Relaxed structures: Cu3Sn

Films of Cu3Sn with (001) faces were cut to different thicknesses. Each has the bulk's composition, and bare surfaces. The in-plane lattice was held at the bulk's, and all atoms relaxed.

Cu3Sn (Pmmn), relaxed in r2SCAN+SOC:
{"group": "Pmmn", "origin": 2, "cell": {"a": 4.28, "b": 5.476, "c": 4.787}, "sites": [["Cu", "2a", 0.25, 0.25, 0.201], ["Cu", "4e", 0.25, 0.5033, 0.655], ["Sn", "2b", 0.25, 0.75, 0.1578]]}

The (001) surface of Cu3Sn (Pmmn), 4.8 Å film, relaxed in r2SCAN:
8
Lattice="4.2803 0 0 0 5.477 0 0 0 16.2932" pbc="T T F"
Sn 2.14 0 6.593
Cu 2.14 2.738 6.948
Cu 0 1.433 7.29
Cu 0 4.044 7.29
Cu 2.14 1.305 9.004
Cu 2.14 4.172 9.004
Cu 0 0 9.345
Sn 0 2.738 9.7

The (001) surface of Cu3Sn (Pmmn), 4.8 Å film, relaxed in PBEsol:
8
Lattice="4.2557 0 0 0 5.4372 0 0 0 16.2932" pbc="T T F"
Sn 2.128 0 6.557
Cu 2.128 2.719 6.933
Cu 0 1.419 7.309
Cu 0 4.018 7.309
Cu 2.128 1.299 8.984
Cu 2.128 4.138 8.984
Cu 0 0 9.36
Sn 0 2.719 9.736

The (001) surface of Cu3Sn (Pmmn), 4.8 Å film, relaxed in r2SCAN+SOC:
8
Lattice="4.2799 0 0 0 5.4755 0 0 0 16.2932" pbc="T T F"
Sn 2.14 0 6.581
Cu 2.14 2.738 6.943
Cu 0 1.431 7.296
Cu 0 4.044 7.296
Cu 2.14 1.306 8.998
Cu 2.14 4.169 8.998
Cu 0 0 9.35
Sn 0 2.738 9.712

The (001) surface of Cu3Sn (Pmmn), 9.6 Å film, relaxed in r2SCAN:
16
Lattice="4.2803 0 0 0 5.477 0 0 0 21.073" pbc="T T F"
Sn 2.14 0 6.475
Cu 2.14 2.738 6.952
Cu 0 1.346 7.396
Cu 0 4.131 7.396
Cu 2.14 1.281 8.96
Cu 2.14 4.196 8.96
Cu 0 0 9.635
Sn 0 2.738 9.667
Sn 2.14 0 11.406
Cu 2.14 2.738 11.438
Cu 0 1.457 12.113
Cu 0 4.02 12.113
Cu 2.14 1.392 13.677
Cu 2.14 4.085 13.677
Cu 0 0 14.121
Sn 0 2.738 14.598

The (001) surface of Cu3Sn (Pmmn), 9.6 Å film, relaxed in r2SCAN+SOC:
16
Lattice="4.2799 0 0 0 5.4755 0 0 0 21.073" pbc="T T F"
Sn 2.14 0 6.475
Cu 2.14 2.738 6.95
Cu 0 1.347 7.397
Cu 0 4.129 7.397
Cu 2.14 1.282 8.961
Cu 2.14 4.194 8.961
Cu 0 0 9.636
Sn 0 2.738 9.669
Sn 2.14 0 11.404
Cu 2.14 2.738 11.437
Cu 0 1.456 12.112
Cu 0 4.019 12.112
Cu 2.14 1.391 13.676
Cu 2.14 4.085 13.676
Cu 0 0 14.123
Sn 0 2.738 14.598

The (001) surface of Cu3Sn (Pmmn), 14.3 Å film, relaxed in r2SCAN:
24
Lattice="4.2803 0 0 0 5.477 0 0 0 25.8528" pbc="T T F"
Sn 2.14 0 6.377
Cu 2.14 2.738 6.861
Cu 0 1.364 7.382
Cu 0 4.113 7.382
Cu 2.14 1.299 8.878
Cu 2.14 4.178 8.878
Cu 0 0 9.57
Sn 0 2.738 9.741
Sn 2.14 0 11.314
Cu 2.14 2.738 11.489
Cu 0 1.392 12.167
Cu 0 4.085 12.167
Cu 2.14 1.347 13.685
Cu 2.14 4.13 13.685
Cu 0 0 14.363
Sn 0 2.738 14.539
Sn 2.14 0 16.112
Cu 2.14 2.738 16.282
Cu 0 1.439 16.975
Cu 0 4.038 16.975
Cu 2.14 1.375 18.47
Cu 2.14 4.102 18.47
Cu 0 0 18.992
Sn 0 2.738 19.476

The (001) surface of Cu3Sn (Pmmn), 14.3 Å film, relaxed in PBEsol:
24
Lattice="4.2557 0 0 0 5.4372 0 0 0 25.8528" pbc="T T F"
Sn 2.128 0 6.385
Cu 2.128 2.719 6.845
Cu 0 1.379 7.373
Cu 0 4.058 7.373
Cu 2.128 1.301 8.874
Cu 2.128 4.137 8.874
Cu 0 0 9.528
Sn 0 2.719 9.763
Sn 2.128 0 11.288
Cu 2.128 2.719 11.501
Cu 0 1.383 12.178
Cu 0 4.054 12.178
Cu 2.128 1.335 13.675
Cu 2.128 4.102 13.675
Cu 0 0 14.352
Sn 0 2.719 14.565
Sn 2.128 0 16.09
Cu 2.128 2.719 16.325
Cu 0 1.418 16.979
Cu 0 4.019 16.979
Cu 2.128 1.339 18.48
Cu 2.128 4.098 18.48
Cu 0 0 19.007
Sn 0 2.719 19.468

The (001) surface of Cu3Sn (Pmmn), 14.3 Å film, relaxed in r2SCAN+SOC:
24
Lattice="4.2799 0 0 0 5.4755 0 0 0 25.8528" pbc="T T F"
Sn 2.14 0 6.382
Cu 2.14 2.738 6.859
Cu 0 1.364 7.382
Cu 0 4.111 7.382
Cu 2.14 1.3 8.878
Cu 2.14 4.175 8.878
Cu 0 0 9.567
Sn 0 2.738 9.743
Sn 2.14 0 11.313
Cu 2.14 2.738 11.49
Cu 0 1.392 12.168
Cu 0 4.084 12.168
Cu 2.14 1.346 13.685
Cu 2.14 4.13 13.685
Cu 0 0 14.363
Sn 0 2.738 14.54
Sn 2.14 0 16.11
Cu 2.14 2.738 16.285
Cu 0 1.438 16.974
Cu 0 4.038 16.974
Cu 2.14 1.373 18.471
Cu 2.14 4.102 18.471
Cu 0 0 18.994
Sn 0 2.738 19.471
